WSnTe3Se (C2/m)

This crystal was built from WSnTe4 (Imma; itself made from SnS2 by substitution) by replacing 25% of the Te by Se in an ordered pattern.

How was it computed?
Structure relaxed by r2SCAN in the program VASP. Also run on that structure: LDA (VASP). Relaxed separately: PBEsol (GPAW) and the machine-learned potential PET-OMAD-S.

Computing times, on virtual CPUs of a shared Intel Xeon server
Method | k-points | One run
r2SCAN (VASP) | 6×6×6 | not given
PBEsol (GPAW) | 6×6×6 | 6.3 min on 8 CPUs
LDA (VASP) | 6×6×6 | not given
PET-OMAD-S | n/a | under 1 s on 1 CPU
One run is the wall time to compute the 12-atom cell from scratch, at fixed geometry with those k-points, plus any analysis of its bands, orbitals and charges, which differs between methods.

A machine-learned potential finds that this structure, once disturbed, distorts and gains at least 15 meV per atom. The density of states is a broadened average over interpolated bands, and can be 20% or more from the value at the Fermi level itself.

Where are the atoms?
Monoclinic, C2/m (No. 12), with a = 14.439 Å, b = 7.242 Å, c = 8.983 Å, β = 126.1°
Sn 2d (0, 1/2, 1/2), 2b (0, 1/2, 0)
Te 8j (0.4820, 0.279, 0.233), 4i (0.2470, 0, 0.228)
Se 4i (0.7388, 0, 0.190)
W 4e (1/4, 1/4, 0)

What does the calculation predict?
Formation energy (eV/atom): r2SCAN gives −0.096, PBEsol gives −0.064, PET-OMAD-S gives −0.054
Volume per atom (Å³): r2SCAN gives 31.62, PBEsol gives 30.13, PET-OMAD-S gives 30.70
Bulk modulus (GPa): PET-OMAD-S gives 21
Density of states within 0.4 eV of E_F (states/eV per atom): r2SCAN gives 0.47, PBEsol gives 0.52, LDA gives 0.55

It has no band gap in r2SCAN, and the states at the Fermi level are mainly W d and Te p.

What is known of its stability?
At 0 K, PET-OMAD-S finds it unstable, with imaginary vibration at the zone centre (down to 75i cm⁻¹).